Relaxed structures: SrZn3Ga

One point defect at a time was put into SrZn3Ga: Zn vacancy (5-fold site); Zn vacancy (4-fold site); Sr vacancy. The perfect cell has 25 atoms. Its lattice was held, and the atoms relaxed.

A neutral Zn vacancy (5-fold site) in SrZn3Ga (I4mm), 25-atom cell, relaxed in r2SCAN:
{"group": "I4", "cell": {"a": 9.728, "c": 10.597}, "sites": [["Ga", "2a", 0, 0, 0.4514], ["Ga", "8c", 0.0957, 0.2992, 0.9182], ["Sr", "2a", 0, 0, 0.7939], ["Sr", "8c", 0.0956, 0.2939, 0.3023], ["Zn", "4b", 0, 0.5, 0.0488], ["Zn", "8c", 0.0974, 0.8105, 0.0463], ["Zn", "8c", 0.1037, 0.7869, 0.5544], ["Zn", "8c", 0.1047, 0.3024, 0.6771]]}

A neutral Zn vacancy (5-fold site) in SrZn3Ga (I4mm), 25-atom cell, relaxed in PBEsol:
{"group": "I4", "cell": {"a": 9.637, "c": 10.528}, "sites": [["Ga", "2a", 0, 0, 0.4407], ["Ga", "8c", 0.0969, 0.2989, 0.9179], ["Sr", "2a", 0, 0, 0.7925], ["Sr", "8c", 0.0965, 0.2956, 0.3027], ["Zn", "4b", 0, 0.5, 0.0498], ["Zn", "8c", 0.094, 0.8152, 0.0497], ["Zn", "8c", 0.1009, 0.7895, 0.5538], ["Zn", "8c", 0.1071, 0.3027, 0.6766]]}

A neutral Zn vacancy (4-fold site) in SrZn3Ga (I4mm), 25-atom cell, relaxed in r2SCAN:
24
Lattice="2.1753 -6.526 -5.2984 -6.526 -2.1753 -5.2984 6.526 2.1753 -5.2984" pbc="T T T"
Zn 0 -6.526 -13.236
Zn 1.978 -4.458 -13.213
Zn -2.079 -6.511 -11.675
Zn 2.079 -6.541 -11.675
Sr 4.344 -4.329 -10.771
Sr 0.012 -4.366 -10.416
Ga 6.523 -2.283 -9.497
Ga 2.175 -2.175 -9.289
Ga -2.213 -6.461 -9.05
Zn -2.19 -4.124 -7.973
Zn 4.433 -2.365 -7.99
Zn -0.083 -1.986 -7.99
Zn 2.383 -4.322 -7.921
Zn 1.968 -0.029 -7.921
Zn 0.061 -4.267 -6.785
Zn 4.29 -0.084 -6.785
Zn -4.351 -4.351 -6.634
Sr 2.175 -2.175 -5.282
Sr -2.187 -2.16 -5.118
Ga 4.353 0.107 -4.199
Ga 0.038 -0.065 -3.752
Zn 0.015 -2.402 -2.674
Zn 2.373 0.107 -2.616
Sr 0.006 -0.022 -0.174

A neutral Zn vacancy (4-fold site) in SrZn3Ga (I4mm), 25-atom cell, relaxed in PBEsol:
24
Lattice="2.1548 -6.4644 -5.2639 -6.4644 -2.1548 -5.2639 6.4644 2.1548 -5.2639" pbc="T T T"
Zn 0 -6.464 -13.145
Zn 1.973 -4.429 -13.125
Zn 2.035 -6.482 -11.56
Zn -2.035 -6.447 -11.56
Sr 4.292 -4.282 -10.705
Sr 0.014 -4.304 -10.347
Ga 6.479 -2.278 -9.476
Ga 2.155 -2.155 -9.225
Ga -2.138 -6.387 -8.969
Zn 2.408 -4.283 -7.859
Zn -2.176 -4.051 -7.918
Zn 4.417 -2.343 -7.93
Zn -0.107 -1.966 -7.93
Zn 1.902 -0.027 -7.859
Zn 0.081 -4.272 -6.784
Zn 4.229 -0.038 -6.784
Zn -4.31 -4.31 -6.586
Sr 2.155 -2.155 -5.252
Sr -2.169 -2.161 -5.083
Ga 4.295 0.123 -4.212
Ga -0.017 -0.078 -3.705
Zn 0.021 -2.413 -2.654
Zn 2.337 0.119 -2.597
Sr 0.018 -0.028 -0.178

A neutral Sr vacancy in SrZn3Ga (I4mm), 25-atom cell, relaxed in r2SCAN:
24
Lattice="2.1753 -6.526 -5.2984 -6.526 -2.1753 -5.2984 6.526 2.1753 -5.2984" pbc="T T T"
Zn 2.164 -4.69 -13.361
Zn -0.026 -6.624 -13.225
Sr -0.036 -4.344 -10.754
Sr 4.379 -4.343 -10.692
Ga 2.056 -2.197 -9.539
Ga 2.235 -6.377 -9.354
Ga -2.076 -2.114 -9.447
Ga -2.093 -6.501 -9.131
Ga 6.399 -2.124 -9.063
Zn 0.033 -2.23 -7.967
Zn 1.963 -0.142 -8.046
Zn 2.114 -4.268 -7.937
Zn -1.951 -4.214 -7.938
Zn 4.079 -2.306 -7.937
Zn 0.206 -6.391 -7.846
Zn -4.255 -4.384 -6.807
Zn 4.24 -0.03 -6.735
Zn -0.05 -0.158 -6.507
Zn 4.251 -4.41 -6.445
Zn 0.083 -4.298 -6.352
Sr -2.215 -2.179 -5.186
Sr 2.182 -2.197 -5.118
Zn 2.234 0.093 -2.685
Zn -0.025 -1.883 -2.563

A neutral Sr vacancy in SrZn3Ga (I4mm), 25-atom cell, relaxed in PBEsol:
24
Lattice="2.1548 -6.4644 -5.2639 -6.4644 -2.1548 -5.2639 6.4644 2.1548 -5.2639" pbc="T T T"
Zn 2.142 -4.637 -13.253
Zn -0.056 -6.572 -13.12
Sr -0.043 -4.316 -10.701
Sr 4.337 -4.303 -10.629
Ga 2.012 -2.168 -9.527
Ga -2.021 -2.071 -9.429
Ga 2.223 -6.302 -9.298
Ga -2.068 -6.44 -9.077
Ga 6.326 -2.099 -8.992
Zn 1.943 -0.151 -7.988
Zn -1.907 -4.158 -7.891
Zn 2.079 -4.207 -7.882
Zn 4.013 -2.295 -7.888
Zn 0.045 -2.233 -7.902
Zn 0.202 -6.314 -7.788
Zn -4.195 -4.368 -6.788
Zn 4.193 -0.031 -6.709
Zn -0.059 -0.168 -6.462
Zn 4.189 -4.381 -6.385
Zn 0.09 -4.262 -6.272
Sr -2.191 -2.16 -5.141
Sr 2.166 -2.169 -5.072
Zn 2.244 0.087 -2.667
Zn -0.018 -1.857 -2.533
